Relaxed structures: SmCuPb

In SmCuPb, a fraction x of the Cu atoms was replaced by Ag. Every composition used one cell of 12 atoms with 4 of these sites, and the atoms and the lattice relaxed.

SmCuPb (Cmc21), spin-polarized, relaxed in PBEsol (VASP):
{"group": "Cmc2_1", "cell": {"a": 4.646, "b": 8.042, "c": 7.491}, "sites": [["Cu", "4a", 0, 0.3333, 0.3042], ["Pb", "4a", 0, 0.3334, 0.7409], ["Sm", "4a", 0, 0.0001, 0.0087]]}

SmAgPb (Cmc21), spin-polarized, relaxed in PBEsol (VASP):
{"group": "Cmc2_1", "cell": {"a": 4.881, "b": 8.448, "c": 7.4}, "sites": [["Ag", "4a", 0, 0.3333, 0.3027], ["Pb", "4a", 0, 0.3334, 0.738], ["Sm", "4a", 0, 0.0002, 0.0131]]}
